Relaxed structures: LiMg7

The amount of Zr in LiMg7 was varied, by putting it in place of one Li atom in cells of 72, 48 and 32 atoms. In each cell the atoms and the lattice relaxed.

LiMg7 (P-6m2), relaxed in r2SCAN+D3(BJ):
{"group": "P-6m2", "cell": {"a": 6.296, "c": 5.021}, "sites": [["Li", "1a", 0, 0, 0], ["Mg", "1f", "2/3", "1/3", 0.5], ["Mg", "3j", 0.0004, 0.5002, 0], ["Mg", "3k", 0.1646, 0.3291, 0.5]]}

Zr substituting for Li in LiMg7 (P-6m2), 11.1% Zr, relaxed in r2SCAN:
{"group": "R3m", "cell": {"a": 19.028, "c": 15.301}, "sites": [["Li", "3a", 0, 0, 0.3366], ["Li", "3a", 0, 0, 0.6647], ["Li", "18c", 0.0002, 0.3322, 0], ["Mg", "9b", 0.0004, 0.5002, 0.3331], ["Mg", "9b", 0.0552, 0.1104, 0.1668], ["Mg", "9b", 0.0554, 0.1108, 0.5005], ["Mg", "9b", 0.0555, 0.111, 0.8329], ["Mg", "9b", 0.167, 0.3341, 0.3338], ["Mg", "9b", 0.1676, 0.3353, 0.9996], ["Mg", "9b", 0.2189, 0.1094, 0.1648], ["Mg", "9b", 0.2201, 0.1101, 0.8346], ["Mg", "9b", 0.221, 0.1105, 0.5001], ["Mg", "18c", 0.0001, 0.1673, 0.667], ["Mg", "18c", 0.0006, 0.1672, 0.3334], ["Mg", "18c", 0.0024, 0.1679, 0.9996], ["Mg", "18c", 0.0521, 0.4417, 0.4994], ["Mg", "18c", 0.0534, 0.4429, 0.8337], ["Mg", "18c", 0.0541, 0.4427, 0.1669], ["Zr", "3a", 0, 0, 0.999]]}

Zr substituting for Li in LiMg7 (P-6m2), 11.1% Zr, relaxed in PBEsol:
{"group": "R3m", "cell": {"a": 18.993, "c": 15.268}, "sites": [["Li", "3a", 0, 0, 0.3365], ["Li", "3a", 0, 0, 0.6645], ["Li", "18c", 0.0001, 0.3319, 0], ["Mg", "9b", 0.0005, 0.5003, 0.3332], ["Mg", "9b", 0.0549, 0.1099, 0.1663], ["Mg", "9b", 0.0552, 0.1103, 0.8335], ["Mg", "9b", 0.0553, 0.1105, 0.5004], ["Mg", "9b", 0.1669, 0.3339, 0.3337], ["Mg", "9b", 0.1673, 0.3347, 0.9997], ["Mg", "9b", 0.2195, 0.1098, 0.1652], ["Mg", "9b", 0.2207, 0.1104, 0.8344], ["Mg", "9b", 0.2211, 0.1106, 0.5001], ["Mg", "18c", 0.0002, 0.1671, 0.6671], ["Mg", "18c", 0.0005, 0.167, 0.3331], ["Mg", "18c", 0.0019, 0.1669, 0.9997], ["Mg", "18c", 0.0525, 0.4417, 0.4996], ["Mg", "18c", 0.0536, 0.4429, 0.8337], ["Mg", "18c", 0.0543, 0.4427, 0.1668], ["Zr", "3a", 0, 0, 0.9992]]}

Zr substituting for Li in LiMg7 (P-6m2), 11.1% Zr, relaxed in r2SCAN+D3(BJ):
{"group": "R3m", "cell": {"a": 18.858, "c": 15.165}, "sites": [["Li", "3a", 0, 0, 0.3366], ["Li", "3a", 0, 0, 0.6648], ["Li", "18c", 0.0002, 0.3323, 0], ["Mg", "9b", 0.0004, 0.5002, 0.3331], ["Mg", "9b", 0.0553, 0.1105, 0.1672], ["Mg", "9b", 0.0554, 0.1107, 0.5006], ["Mg", "9b", 0.0556, 0.1112, 0.8326], ["Mg", "9b", 0.167, 0.3341, 0.3339], ["Mg", "9b", 0.1677, 0.3354, 0.9995], ["Mg", "9b", 0.2188, 0.1094, 0.1647], ["Mg", "9b", 0.22, 0.11, 0.8347], ["Mg", "9b", 0.221, 0.1105, 0.5001], ["Mg", "18c", 0, 0.1674, 0.6669], ["Mg", "18c", 0.0006, 0.1672, 0.3335], ["Mg", "18c", 0.0024, 0.1683, 0.9996], ["Mg", "18c", 0.052, 0.4416, 0.4993], ["Mg", "18c", 0.0533, 0.4428, 0.8338], ["Mg", "18c", 0.0539, 0.4426, 0.167], ["Zr", "3a", 0, 0, 0.9989]]}

Zr substituting for Li in LiMg7 (P-6m2), 16.7% Zr, relaxed in r2SCAN:
{"group": "P-62m", "cell": {"a": 10.973, "c": 10.245}, "sites": [["Li", "1b", 0, 0, 0.5], ["Li", "2c", "1/3", "2/3", 0], ["Li", "2d", "1/3", "2/3", 0.5], ["Mg", "3f", 0, 0.4973, 0], ["Mg", "3g", 0, 0.4967, 0.5], ["Mg", "6i", 0, 0.3283, 0.247], ["Mg", "6i", 0, 0.8337, 0.2498], ["Mg", "6j", 0.1624, 0.8292, 0], ["Mg", "6k", 0.1659, 0.8311, 0.5], ["Mg", "12l", 0.1674, 0.6625, 0.2495], ["Zr", "1a", 0, 0, 0]]}

Zr substituting for Li in LiMg7 (P-6m2), 16.7% Zr, relaxed in PBEsol:
{"group": "P-62m", "cell": {"a": 10.951, "c": 10.219}, "sites": [["Li", "1b", 0, 0, 0.5], ["Li", "2c", "1/3", "2/3", 0], ["Li", "2d", "1/3", "2/3", 0.5], ["Mg", "3f", 0, 0.5018, 0], ["Mg", "3g", 0, 0.5028, 0.5], ["Mg", "6i", 0, 0.1653, 0.2489], ["Mg", "6i", 0, 0.6709, 0.2474], ["Mg", "6j", 0.1627, 0.3321, 0], ["Mg", "6k", 0.1657, 0.3342, 0.5], ["Mg", "12l", 0.1678, 0.5044, 0.2494], ["Zr", "1a", 0, 0, 0]]}

Zr substituting for Li in LiMg7 (P-6m2), 16.7% Zr, relaxed in r2SCAN+D3(BJ):
{"group": "P-62m", "cell": {"a": 10.876, "c": 10.155}, "sites": [["Li", "1b", 0, 0, 0.5], ["Li", "2c", "1/3", "2/3", 0], ["Li", "2d", "1/3", "2/3", 0.5], ["Mg", "3f", 0, 0.4972, 0], ["Mg", "3g", 0, 0.4968, 0.5], ["Mg", "6i", 0, 0.3281, 0.247], ["Mg", "6i", 0, 0.8335, 0.2504], ["Mg", "6j", 0.1627, 0.8287, 0], ["Mg", "6k", 0.1661, 0.8311, 0.5], ["Mg", "12l", 0.1675, 0.6623, 0.2496], ["Zr", "1a", 0, 0, 0]]}

Zr substituting for Li in LiMg7 (P-6m2), 25% Zr, relaxed in r2SCAN:
{"group": "Fmm2", "cell": {"a": 10.186, "b": 12.678, "c": 22.098}, "sites": [["Li", "4a", 0, 0, 0.5001], ["Li", "8c", 0, 0.2496, 0.2504], ["Mg", "4a", 0, 0, 0.2509], ["Mg", "4a", 0, 0, 0.7506], ["Mg", "8b", 0.25, 0.25, 0.0815], ["Mg", "8b", 0.25, 0.25, 0.3313], ["Mg", "8c", 0, 0.123, 0.1253], ["Mg", "8c", 0, 0.1239, 0.375], ["Mg", "8c", 0, 0.1246, 0.6253], ["Mg", "8c", 0, 0.1268, 0.8766], ["Mg", "8c", 0, 0.2489, 0.9987], ["Mg", "8d", 0.2476, 0, 0.8348], ["Mg", "8d", 0.2496, 0, 0.5827], ["Mg", "16e", 0.2484, 0.1268, 0.7089], ["Mg", "16e", 0.2494, 0.1236, 0.9583], ["Zr", "4a", 0, 0, 0.0005]]}

Zr substituting for Li in LiMg7 (P-6m2), 25% Zr, relaxed in PBEsol:
{"group": "Fmm2", "cell": {"a": 10.159, "b": 12.651, "c": 22.046}, "sites": [["Li", "4a", 0, 0, 0.5001], ["Li", "8c", 0, 0.2498, 0.2503], ["Mg", "4a", 0, 0, 0.2507], ["Mg", "4a", 0, 0, 0.7505], ["Mg", "8b", 0.25, 0.25, 0.0818], ["Mg", "8b", 0.25, 0.25, 0.3313], ["Mg", "8c", 0, 0.123, 0.1247], ["Mg", "8c", 0, 0.1243, 0.3753], ["Mg", "8c", 0, 0.1244, 0.6251], ["Mg", "8c", 0, 0.1259, 0.8768], ["Mg", "8c", 0, 0.2484, 0.9989], ["Mg", "8d", 0.2483, 0, 0.8345], ["Mg", "8d", 0.2496, 0, 0.0824], ["Mg", "16e", 0.2486, 0.1232, 0.9586], ["Mg", "16e", 0.2487, 0.1269, 0.7088], ["Zr", "4a", 0, 0, 0.0004]]}

Zr substituting for Li in LiMg7 (P-6m2), 25% Zr, relaxed in r2SCAN+D3(BJ):
{"group": "Fmm2", "cell": {"a": 10.1, "b": 12.559, "c": 21.908}, "sites": [["Li", "4a", 0, 0, 0.5001], ["Li", "8c", 0, 0.2496, 0.2504], ["Mg", "4a", 0, 0, 0.2509], ["Mg", "4a", 0, 0, 0.7505], ["Mg", "8b", 0.25, 0.25, 0.0815], ["Mg", "8b", 0.25, 0.25, 0.3312], ["Mg", "8c", 0, 0.1233, 0.1256], ["Mg", "8c", 0, 0.1238, 0.3749], ["Mg", "8c", 0, 0.1247, 0.6253], ["Mg", "8c", 0, 0.1271, 0.8764], ["Mg", "8c", 0, 0.2495, 0.9987], ["Mg", "8d", 0.2476, 0, 0.8347], ["Mg", "8d", 0.2489, 0, 0.5827], ["Mg", "16e", 0.2483, 0.1269, 0.7089], ["Mg", "16e", 0.2499, 0.1237, 0.9582], ["Zr", "4a", 0, 0, 0.0005]]}
